Mo4Se3Te5 (Pm)

The starting structure is that of MoTe2 (P2_1/m), with 3/8 of the Te replaced by Se in one ordered arrangement.

PBE+D3(BJ): plane-wave DFT (VASP), gave the structure

Computing times, on virtual CPUs of a shared server
Method | k-points | One run
PBE+D3(BJ) (VASP) | 5×10×3 | 3 min on 6 CPUs
One run is the wall time to compute the 12-atom cell from scratch, at fixed geometry with those k-points, plus any analysis of its bands, orbitals and charges, which differs between methods.

The density of states is a broadened average over interpolated bands, and can be 20% or more from the value at the Fermi level itself.

The crystal is monoclinic (Pm). Its primitive cell in fractional coordinates:
a, b, c = 6.221, 3.374, 13.133 Å; α, β, γ = 90°, 96.21°, 90°
Se 0.117 0.5 0.1555
Se 0.5387 0.5 0.3445
Se 0.0387 0 0.3856
Mo 0.8287 0.5 0.0047
Mo 0.1918 0 0.0218
Mo 0.6726 0 0.4778
Mo 0.2994 0.5 0.4883
Te 0.4149 0.5 0.8998
Te 0.6087 0 0.1268
Te 0.9005 0 0.8525
Te 0.4429 0 0.6408
Te 0.9461 0.5 0.6018

Property | PBE+D3(BJ)
Formation energy (eV/atom) | −0.359
Volume per atom (Å³) | 22.84
Density of states within 0.4 eV of E_F (states/eV per atom) | 0.34

It has no band gap in PBE+D3(BJ), and the states at the Fermi level are mainly Mo d and Te p.